Relaxed structures: Ni3AgSn3

Films of Ni3AgSn3 with (010) faces were cut to different thicknesses. Each has the bulk's composition, and bare surfaces. Indices refer to the conventional cell of the ordered crystal (Cm). The in-plane lattice was held at the bulk's, and all atoms relaxed.

The (010) surface of Ni3AgSn3 (Cm), 4.1 Å film, relaxed in r2SCAN:
14
Lattice="11.6262 -0.0112 0 -0.5866 5.0287 0 0 0 15.0416" pbc="T T F"
Ag 10.537 1.444 6.16
Sn 0.533 3.711 6.191
Sn 7.25 4.327 6.378
Sn 3.893 0.602 6.64
Ni 7.829 1.878 6.704
Ni 3.103 3.053 6.865
Ni 5.493 2.547 6.993
Ni 11.6 0.028 8.048
Ni 9.21 0.533 8.176
Ni 1.723 4.398 8.337
Sn 9.413 3.11 8.401
Sn 1.73 1.818 8.664
Sn 6.639 1.191 8.85
Ag 4.431 3.964 8.882

The (010) surface of Ni3AgSn3 (Cm), 4.1 Å film, relaxed in PBEsol:
14
Lattice="11.4946 -0.0001 0 -0.5751 5.0199 0 0 0 15.0416" pbc="T T F"
Ag 10.452 1.43 6.241
Sn 0.47 3.745 6.211
Sn 7.162 4.341 6.418
Sn 3.87 0.584 6.601
Ni 7.776 1.889 6.714
Ni 3.056 3.038 6.81
Ni 5.432 2.542 6.906
Ni 11.466 0.032 8.135
Ni 9.091 0.528 8.232
Ni 1.741 4.399 8.327
Sn 9.329 3.094 8.441
Sn 1.703 1.831 8.624
Sn 6.505 1.235 8.831
Ag 4.417 3.94 8.8

The (010) surface of Ni3AgSn3 (Cm), 6.1 Å film, relaxed in r2SCAN:
21
Lattice="11.6262 -0.0112 0 -0.5866 5.0287 0 0 0 17.0833" pbc="T T F"
Sn 3.948 0.546 6.433
Sn 7.28 4.409 6.404
Ni 5.459 2.612 6.463
Ag 10.566 1.247 6.569
Sn 0.435 3.707 6.555
Ni 7.936 1.938 6.701
Ni 3.033 3.023 6.669
Ni 8.94 0.525 8.542
Sn 6.29 1.518 8.542
Sn 1.82 1.72 8.542
Sn 9.317 3.152 8.542
Ag 4.66 3.998 8.542
Ni 2.028 4.367 8.542
Ni -0.559 4.957 8.542
Ni 7.936 1.938 10.382
Ni 3.033 3.023 10.415
Ag 10.566 1.247 10.514
Sn 0.435 3.707 10.528
Ni 5.459 2.612 10.62
Sn 3.948 0.546 10.65
Sn 7.28 4.409 10.679

The (010) surface of Ni3AgSn3 (Cm), 6.1 Å film, relaxed in PBEsol:
21
Lattice="11.4946 -0.0001 0 -0.5751 5.0199 0 0 0 17.0833" pbc="T T F"
Sn 3.92 0.531 6.443
Sn 7.177 4.414 6.433
Ni 5.395 2.605 6.453
Sn 0.413 3.732 6.547
Ag 10.468 1.275 6.582
Ni 7.856 1.941 6.701
Ni 2.995 3.012 6.675
Ni 8.867 0.52 8.542
Sn 6.217 1.523 8.542
Sn 1.786 1.723 8.542
Sn 9.234 3.132 8.542
Ag 4.624 3.98 8.542
Ni 2.008 4.357 8.542
Ni -0.567 4.962 8.542
Ni 7.856 1.941 10.383
Ni 2.995 3.012 10.409
Ag 10.468 1.275 10.502
Sn 0.413 3.732 10.536
Sn 3.92 0.531 10.641
Ni 5.395 2.605 10.63
Sn 7.177 4.414 10.65

The (010) surface of Ni3AgSn3 (Cm), 8.2 Å film, relaxed in r2SCAN:
28
Lattice="11.6262 -0.0112 0 -0.5866 5.0287 0 0 0 19.1249" pbc="T T F"
Ag 10.527 1.301 6.427
Sn 0.528 3.697 6.448
Sn 7.191 4.415 6.396
Sn 4.026 0.501 6.507
Ni 5.422 2.629 6.576
Ni 7.875 1.94 6.674
Ni 3.052 3.025 6.712
Sn 9.371 3.112 8.426
Ni -0.576 5.012 8.352
Ni 8.982 0.503 8.46
Sn 6.366 1.476 8.623
Sn 1.827 1.76 8.567
Ni 1.99 4.364 8.601
Ag 4.592 3.908 8.732
Ag 10.698 1.388 10.393
Ni 8.097 1.844 10.524
Sn 0.259 3.996 10.502
Sn 7.346 4.268 10.558
Sn 3.851 0.603 10.699
Ni 2.876 3.023 10.665
Ni 5.53 2.492 10.773
Ni 9.158 0.505 12.413
Ni 11.528 0.109 12.549
Ni 1.768 4.46 12.451
Sn 9.546 3.009 12.618
Sn 6.634 1.177 12.677
Sn 1.671 1.907 12.729
Ag 4.421 3.821 12.698

The (010) surface of Ni3AgSn3 (Cm), 8.2 Å film, relaxed in PBEsol:
28
Lattice="11.4946 -0.0001 0 -0.5751 5.0199 0 0 0 19.1249" pbc="T T F"
Ag 10.422 1.329 6.449
Sn 7.09 4.424 6.443
Sn 3.992 0.486 6.52
Sn 0.501 3.718 6.451
Ni 5.364 2.611 6.564
Ni 7.795 1.946 6.688
Ni 3.008 3.007 6.721
Sn 9.287 3.1 8.447
Ni 10.913 5.018 8.357
Ni 8.905 0.508 8.477
Sn 6.286 1.481 8.634
Sn 1.786 1.764 8.582
Ni 1.982 4.36 8.599
Ag 4.564 3.897 8.711
Ag 10.599 1.387 10.414
Ni 8.017 1.85 10.526
Sn 0.251 3.991 10.491
Sn 7.246 4.274 10.543
Ni 2.87 3.018 10.648
Sn 3.827 0.59 10.678
Ni 5.453 2.508 10.768
Ni 9.043 0.497 12.404
Ni 1.761 4.456 12.437
Ni 11.399 0.101 12.56
Sn 9.452 2.996 12.605
Sn 6.536 1.208 12.674
Sn 1.631 1.914 12.682
Ag 4.387 3.839 12.676

The (010) surface of Ni3AgSn3 (Cm), 10.2 Å film, relaxed in r2SCAN:
35
Lattice="11.6262 -0.0112 0 -0.5866 5.0287 0 0 0 21.1665" pbc="T T F"
Sn 3.915 0.562 6.424
Sn 0.439 3.778 6.414
Sn 7.292 4.368 6.414
Ag 10.594 1.277 6.481
Ni 5.454 2.597 6.527
Ni 7.94 1.904 6.647
Ni 3.009 3.056 6.629
Ni 9.011 0.493 8.496
Sn 1.78 1.788 8.492
Sn 9.398 3.077 8.496
Ni 1.954 4.387 8.542
Ni -0.575 4.996 8.464
Sn 6.416 1.44 8.558
Ag 4.558 3.931 8.579
Sn 3.859 0.574 10.583
Ag 10.643 1.261 10.583
Ni 8.076 1.858 10.583
Ni 5.471 2.562 10.583
Ni 2.884 3.023 10.583
Sn 0.335 3.948 10.583
Sn 7.348 4.312 10.583
Sn 6.416 1.44 12.609
Ag 4.558 3.931 12.588
Ni 1.954 4.387 12.625
Ni 9.011 0.493 12.671
Sn 1.78 1.788 12.675
Sn 9.398 3.077 12.67
Ni -0.575 4.996 12.703
Ni 7.94 1.904 14.52
Ni 3.009 3.056 14.537
Ni 5.454 2.597 14.64
Sn 3.915 0.562 14.743
Ag 10.594 1.277 14.686
Sn 0.439 3.778 14.752
Sn 7.292 4.368 14.752

The (010) surface of Ni3AgSn3 (Cm), 10.2 Å film, relaxed in PBEsol:
35
Lattice="11.4946 -0.0001 0 -0.5751 5.0199 0 0 0 21.1665" pbc="T T F"
Sn 0.413 3.788 6.429
Sn 3.898 0.543 6.454
Ag 10.489 1.3 6.508
Ni 5.386 2.599 6.526
Sn 7.186 4.379 6.461
Ni 7.862 1.915 6.666
Ni 2.968 3.037 6.653
Ni 8.927 0.493 8.517
Sn 1.741 1.789 8.521
Sn 9.315 3.062 8.521
Ni 1.942 4.378 8.549
Ni 10.913 4.998 8.476
Sn 6.334 1.454 8.571
Ag 4.527 3.931 8.579
Sn 3.831 0.56 10.583
Ag 10.546 1.278 10.583
Ni 7.992 1.858 10.583
Ni 5.392 2.572 10.583
Ni 2.874 3.017 10.583
Sn 0.326 3.94 10.583
Sn 7.248 4.312 10.583
Ni 8.927 0.493 12.65
Sn 6.334 1.454 12.596
Sn 1.741 1.789 12.646
Sn 9.315 3.062 12.646
Ag 4.527 3.931 12.587
Ni 1.942 4.378 12.618
Ni 10.913 4.998 12.69
Ni 7.862 1.915 14.5
Ni 2.968 3.037 14.514
Ni 5.386 2.599 14.641
Sn 3.898 0.543 14.713
Ag 10.489 1.3 14.658
Sn 0.413 3.788 14.738
Sn 7.186 4.379 14.706
